Relaxed structures: Pb2HfTiO6

The Ti and Hf atoms of Pb2HfTiO6 were arranged in different patterns on the sites that they share. All patterns used one cell of 20 atoms with 4 of these sites, and the atoms and the lattice relaxed.

Pb2HfTiO6 (I4/mmm), relaxed in HSE06:
{"group": "I4/mmm", "cell": {"a": 5.691, "c": 8.047}, "sites": [["Hf", "2b", 0, 0, 0.5], ["O", "4e", 0, 0, 0.2428], ["O", "8h", 0.2428, 0.2428, 0], ["Pb", "4d", 0, 0.5, 0.25], ["Ti", "2a", 0, 0, 0]]}

Pb2HfTiO6 (I4/mmm), relaxed in PBEsol:
{"group": "I4/mmm", "cell": {"a": 5.679, "c": 8.031}, "sites": [["Hf", "2b", 0, 0, 0.5], ["O", "4e", 0, 0, 0.2431], ["O", "8h", 0.2431, 0.2431, 0], ["Pb", "4d", 0, 0.5, 0.25], ["Ti", "2a", 0, 0, 0]]}

Pb2HfTiO6 (I4/mmm), relaxed in r2SCAN:
{"group": "I4/mmm", "cell": {"a": 5.7, "c": 8.06}, "sites": [["Hf", "2b", 0, 0, 0.5], ["O", "4e", 0, 0, 0.2432], ["O", "8h", 0.2432, 0.2432, 0], ["Pb", "4d", 0, 0.5, 0.25], ["Ti", "2a", 0, 0, 0]]}

Pb2HfTiO6 (P4/mmm), P4/mmm order with 67% unlike pairs, relaxed in HSE06:
{"group": "P4/mmm", "cell": {"a": 5.677, "c": 4.056}, "sites": [["Hf", "1c", 0.5, 0.5, 0], ["O", "1b", 0, 0, 0.5], ["O", "1d", 0.5, 0.5, 0.5], ["O", "4j", 0.242, 0.242, 0], ["Pb", "2e", 0, 0.5, 0.5], ["Ti", "1a", 0, 0, 0]]}

Pb2HfTiO6 (P4/mmm), P4/mmm order with 67% unlike pairs, relaxed in PBEsol:
{"group": "P4/mmm", "cell": {"a": 5.668, "c": 4.045}, "sites": [["Hf", "1c", 0.5, 0.5, 0], ["O", "1b", 0, 0, 0.5], ["O", "1d", 0.5, 0.5, 0.5], ["O", "4j", 0.2425, 0.2425, 0], ["Pb", "2e", 0, 0.5, 0.5], ["Ti", "1a", 0, 0, 0]]}

Pb2HfTiO6 (P4/mmm), P4/mmm order with 67% unlike pairs, relaxed in r2SCAN:
{"group": "P4/mmm", "cell": {"a": 5.688, "c": 4.059}, "sites": [["Hf", "1c", 0.5, 0.5, 0], ["O", "1b", 0, 0, 0.5], ["O", "1d", 0.5, 0.5, 0.5], ["O", "4j", 0.2426, 0.2426, 0], ["Pb", "2e", 0, 0.5, 0.5], ["Ti", "1a", 0, 0, 0]]}

Pb2HfTiO6 (P4/mmm), P4/mmm order with 33% unlike pairs, relaxed in HSE06:
{"group": "P4/mmm", "cell": {"a": 4.051, "c": 8.005}, "sites": [["Hf", "1a", 0, 0, 0], ["O", "2e", 0, 0.5, 0.5], ["O", "2f", 0, 0.5, 0], ["O", "2g", 0, 0, 0.2626], ["Pb", "2h", 0.5, 0.5, 0.2637], ["Ti", "1b", 0, 0, 0.5]]}

Pb2HfTiO6 (P4/mmm), P4/mmm order with 33% unlike pairs, relaxed in PBEsol:
{"group": "P4/mmm", "cell": {"a": 4.041, "c": 7.992}, "sites": [["Hf", "1a", 0, 0, 0], ["O", "2e", 0, 0.5, 0.5], ["O", "2f", 0, 0.5, 0], ["O", "2g", 0, 0, 0.2614], ["Pb", "2h", 0.5, 0.5, 0.2628], ["Ti", "1b", 0, 0, 0.5]]}

Pb2HfTiO6 (P4/mmm), P4/mmm order with 33% unlike pairs, relaxed in r2SCAN:
{"group": "P4/mmm", "cell": {"a": 4.055, "c": 8.022}, "sites": [["Hf", "1a", 0, 0, 0], ["O", "2e", 0, 0.5, 0.5], ["O", "2f", 0, 0.5, 0], ["O", "2g", 0, 0, 0.2615], ["Pb", "2h", 0.5, 0.5, 0.2628], ["Ti", "1b", 0, 0, 0.5]]}
